Relaxed structures: CoPtPdCu

In CoPtPdCu, one Co atom in 8 was replaced by Fe or Ni. All runs used one cell of 32 atoms, in which the atoms and the lattice relaxed.

CoPtPdCu (P4mm), spin-polarized, relaxed in r2SCAN:
{"group": "P4mm", "cell": {"a": 2.72, "c": 7.186}, "sites": [["Co", "1a", 0, 0, 0.9998], ["Cu", "1a", 0, 0, 0.5001], ["Pd", "1b", 0.5, 0.5, 0.7513], ["Pt", "1b", 0.5, 0.5, 0.2464]]}

CoPtPdCu (P4mm), spin-polarized, relaxed in PBEsol:
{"group": "P4mm", "cell": {"a": 2.7, "c": 7.131}, "sites": [["Co", "1a", 0, 0, 0.9996], ["Cu", "1a", 0, 0, 0.5003], ["Pd", "1b", 0.5, 0.5, 0.7532], ["Pt", "1b", 0.5, 0.5, 0.2445]]}

Fe substituting for Co in CoPtPdCu (P4mm), 1 in 8, spin-polarized, relaxed in r2SCAN:
{"group": "I4mm", "cell": {"a": 7.734, "c": 14.286}, "sites": [["Co", "2a", 0, 0, 0.4999], ["Co", "4b", 0, 0.5, 0.4999], ["Co", "8c", 0.2494, 0.2494, 0.5004], ["Cu", "2a", 0, 0, 0.2498], ["Cu", "2a", 0, 0, 0.7499], ["Cu", "4b", 0, 0.5, 0.25], ["Cu", "8c", 0.2499, 0.2499, 0.7499], ["Fe", "2a", 0, 0, 0.9998], ["Pd", "8d", 0, 0.2503, 0.6243], ["Pd", "8d", 0, 0.2504, 0.1244], ["Pt", "8d", 0, 0.2502, 0.3767], ["Pt", "8d", 0, 0.2503, 0.8768]]}

Fe substituting for Co in CoPtPdCu (P4mm), 1 in 8, spin-polarized, relaxed in PBEsol:
{"group": "I4mm", "cell": {"a": 7.649, "c": 14.247}, "sites": [["Co", "2a", 0, 0, 0.5001], ["Co", "4b", 0, 0.5, 0.0001], ["Co", "8c", 0.2476, 0.2476, 0.5003], ["Cu", "2a", 0, 0, 0.2493], ["Cu", "2a", 0, 0, 0.7503], ["Cu", "4b", 0, 0.5, 0.2498], ["Cu", "8c", 0.2499, 0.2499, 0.7498], ["Fe", "2a", 0, 0, 0.0006], ["Pd", "8d", 0, 0.2499, 0.6238], ["Pd", "8d", 0, 0.2507, 0.1232], ["Pt", "8d", 0, 0.25, 0.3772], ["Pt", "8d", 0, 0.2504, 0.878]]}

Ni substituting for Co in CoPtPdCu (P4mm), 1 in 8, spin-polarized, relaxed in r2SCAN:
{"group": "I4mm", "cell": {"a": 7.701, "c": 14.341}, "sites": [["Co", "2a", 0, 0, 0.4994], ["Co", "4b", 0, 0.5, 0.0002], ["Co", "8c", 0.2482, 0.2482, 0.5001], ["Cu", "2a", 0, 0, 0.2495], ["Cu", "2a", 0, 0, 0.7504], ["Cu", "4b", 0, 0.5, 0.25], ["Cu", "8c", 0.2499, 0.2499, 0.7499], ["Ni", "2a", 0, 0, 0.0001], ["Pd", "8d", 0, 0.2498, 0.1238], ["Pd", "8d", 0, 0.25, 0.6247], ["Pt", "8d", 0, 0.2497, 0.8775], ["Pt", "8d", 0, 0.2501, 0.3764]]}

Ni substituting for Co in CoPtPdCu (P4mm), 1 in 8, spin-polarized, relaxed in PBEsol:
{"group": "I4mm", "cell": {"a": 7.639, "c": 14.248}, "sites": [["Co", "2a", 0, 0, 0.5], ["Co", "4b", 0, 0.5, 0.0001], ["Co", "8c", 0.2484, 0.2484, 0.5002], ["Cu", "2a", 0, 0, 0.2495], ["Cu", "2a", 0, 0, 0.7501], ["Cu", "4b", 0, 0.5, 0.2499], ["Cu", "8c", 0.25, 0.25, 0.2498], ["Ni", "2a", 0, 0, 0.0003], ["Pd", "8d", 0, 0.25, 0.1231], ["Pd", "8d", 0, 0.25, 0.6236], ["Pt", "8d", 0, 0.2498, 0.878], ["Pt", "8d", 0, 0.2501, 0.3776]]}
